Relaxed structures: Hf3NbCN2

Films of Hf3NbCN2 with (100) faces were cut to different thicknesses. Each has the bulk's composition, and bare surfaces. The in-plane lattice was held at the bulk's, and all atoms relaxed.

The (100) surface of Hf3NbCN2 (I4mm), 4.5 Å film, relaxed in r2SCAN:
14
Lattice="9.0993 0 0 0 4.5106 0 0 0 15.2405" pbc="T T F"
N 2.322 0 6.288
C 9.093 2.255 6.413
N 6.795 0 6.464
Hf 9.025 0 6.5
Hf 2.164 2.255 6.534
Hf 4.582 0 6.556
Nb 6.967 2.255 6.738
Nb 2.417 0 8.502
Hf 6.714 0 8.707
Hf 0.032 2.255 8.685
Hf 4.475 2.255 8.74
C 4.543 0 8.828
N 2.245 2.255 8.776
N 6.872 2.255 8.953

The (100) surface of Hf3NbCN2 (I4mm), 4.5 Å film, relaxed in PBEsol:
14
Lattice="9.0497 0 0 0 4.48 0 0 0 15.2405" pbc="T T F"
N 2.303 0 6.317
C 9.035 2.24 6.436
N 6.761 0 6.462
Hf 8.984 0 6.511
Hf 2.154 2.24 6.549
Hf 4.559 0 6.555
Nb 6.927 2.24 6.737
Nb 2.402 0 8.504
Hf 6.679 0 8.691
Hf 0.034 2.24 8.685
Hf 4.459 2.24 8.729
C 4.51 0 8.804
N 2.236 2.24 8.778
N 6.828 2.24 8.924

The (100) surface of Hf3NbCN2 (I4mm), 6.7 Å film, relaxed in r2SCAN:
21
Lattice="9.0993 0 0 0 4.5106 0 0 0 17.481" pbc="T T F"
N 2.3 0 6.345
C 0.007 2.255 6.33
N 6.811 0 6.417
Hf 9.091 0 6.475
Hf 4.539 0 6.577
Hf 2.156 2.255 6.608
Nb 7.005 2.255 6.711
Nb 2.314 0 8.74
C 4.567 0 8.74
Hf 6.779 0 8.74
N 2.223 2.255 8.74
Hf 4.48 2.255 8.74
N 6.815 2.255 8.74
Hf 9.096 2.255 8.74
Nb 7.005 2.255 10.77
Hf 4.539 0 10.904
Hf 2.156 2.255 10.873
Hf 9.091 0 11.006
N 2.3 0 11.136
N 6.811 0 11.064
C 0.007 2.255 11.151

The (100) surface of Hf3NbCN2 (I4mm), 6.7 Å film, relaxed in PBEsol:
21
Lattice="9.0497 0 0 0 4.48 0 0 0 17.481" pbc="T T F"
N 2.281 0 6.372
N 6.776 0 6.422
C 0.002 2.24 6.364
Hf 9.037 0 6.496
Hf 4.517 0 6.585
Hf 2.148 2.24 6.62
Nb 6.96 2.24 6.718
Nb 2.329 0 8.74
C 4.535 0 8.74
Hf 6.73 0 8.74
N 2.211 2.24 8.74
Hf 4.467 2.24 8.74
N 6.784 2.24 8.74
Hf 9.048 2.24 8.74
Nb 6.96 2.24 10.763
Hf 4.517 0 10.896
Hf 2.148 2.24 10.861
Hf 9.037 0 10.985
N 2.281 0 11.109
N 6.776 0 11.059
C 0.002 2.24 11.117

The (100) surface of Hf3NbCN2 (I4mm), 9.0 Å film, relaxed in r2SCAN:
28
Lattice="9.0993 0 0 0 4.5106 0 0 0 19.7215" pbc="T T F"
N 2.303 0 6.374
N 6.813 0 6.424
C 0.008 2.255 6.395
Hf 4.576 0 6.508
Hf 9.073 0 6.529
Hf 2.155 2.255 6.578
Nb 7.002 2.255 6.693
C 4.574 0 8.672
N 2.23 2.255 8.717
Hf 4.519 2.255 8.685
Nb 2.406 0 8.751
Hf 6.732 0 8.778
N 6.782 2.255 8.787
Hf 9.073 2.255 8.754
N 2.232 0 10.934
Hf 2.183 2.255 10.943
Hf 4.523 0 10.967
N 6.779 0 11.004
Hf 9.068 0 11.037
C 0.024 2.255 11.049
Nb 6.956 2.255 10.971
Nb 2.453 0 13.028
Hf 6.704 0 13.143
Hf 0.026 2.255 13.213
Hf 4.523 2.255 13.193
C 4.557 0 13.327
N 2.263 2.255 13.297
N 6.853 2.255 13.347

The (100) surface of Hf3NbCN2 (I4mm), 9.0 Å film, relaxed in PBEsol:
28
Lattice="9.0497 0 0 0 4.48 0 0 0 19.7215" pbc="T T F"
N 2.287 0 6.405
N 6.776 0 6.44
C 0.001 2.24 6.427
Hf 4.547 0 6.528
Hf 9.025 0 6.558
Hf 2.146 2.24 6.599
Nb 6.958 2.24 6.711
C 4.54 0 8.685
N 2.224 2.24 8.729
Hf 4.496 2.24 8.692
Nb 2.395 0 8.758
Hf 6.692 0 8.78
N 6.755 2.24 8.79
Hf 9.031 2.24 8.761
N 2.23 0 10.932
Hf 2.167 2.24 10.942
Hf 4.506 0 10.96
N 6.748 0 10.993
Hf 9.021 0 11.029
C 0.015 2.24 11.037
Nb 6.919 2.24 10.963
Nb 2.433 0 13.01
Hf 6.671 0 13.122
Hf 0.022 2.24 13.194
Hf 4.5 2.24 13.163
C 4.526 0 13.294
N 2.251 2.24 13.281
N 6.811 2.24 13.317

The (100) surface of Hf3NbCN2 (I4mm), 11.2 Å film, relaxed in r2SCAN:
35
Lattice="9.0993 0 0 0 4.5106 0 0 0 21.962" pbc="T T F"
N 2.321 0 6.349
N 6.817 0 6.419
C 0.011 2.255 6.371
Hf 4.572 0 6.52
Hf 9.067 0 6.5
Hf 2.167 2.255 6.571
Nb 6.997 2.255 6.685
Nb 2.39 0 8.711
C 4.564 0 8.701
N 2.238 2.255 8.727
Hf 4.51 2.255 8.717
Hf 9.092 2.255 8.72
Hf 6.736 0 8.754
N 6.799 2.255 8.807
Hf 0 0 10.981
N 2.236 0 10.981
Hf 4.497 0 10.981
N 6.779 0 10.981
C 0.02 2.255 10.981
Hf 2.155 2.255 10.981
Nb 6.991 2.255 10.981
Hf 6.736 0 13.208
N 2.238 2.255 13.235
Hf 4.51 2.255 13.245
N 6.799 2.255 13.155
Hf 9.092 2.255 13.242
Nb 2.39 0 13.251
C 4.564 0 13.261
Nb 6.997 2.255 15.277
Hf 4.572 0 15.442
Hf 2.167 2.255 15.391
N 6.817 0 15.543
Hf 9.067 0 15.462
N 2.321 0 15.613
C 0.011 2.255 15.591

The (100) surface of Hf3NbCN2 (I4mm), 11.2 Å film, relaxed in PBEsol:
35
Lattice="9.0497 0 0 0 4.48 0 0 0 21.962" pbc="T T F"
N 2.301 0 6.392
N 6.78 0 6.441
C 0.005 2.24 6.416
Hf 4.546 0 6.545
Hf 9.021 0 6.542
Hf 2.158 2.24 6.602
Nb 6.951 2.24 6.713
Nb 2.383 0 8.738
C 4.531 0 8.715
N 2.229 2.24 8.745
Hf 4.49 2.24 8.734
Hf 9.045 2.24 8.74
Hf 6.695 0 8.766
N 6.77 2.24 8.813
N 2.228 0 10.981
Hf 4.482 0 10.981
N 6.749 0 10.981
Hf 9.046 0 10.981
C 0.014 2.24 10.981
Hf 2.145 2.24 10.981
Nb 6.944 2.24 10.981
N 6.77 2.24 13.149
Nb 2.383 0 13.224
C 4.531 0 13.247
Hf 6.695 0 13.196
N 2.229 2.24 13.217
Hf 4.49 2.24 13.228
Hf 9.045 2.24 13.222
Nb 6.951 2.24 15.249
Hf 4.546 0 15.417
Hf 9.021 0 15.42
Hf 2.158 2.24 15.36
N 6.78 0 15.521
C 0.005 2.24 15.546
N 2.301 0 15.57
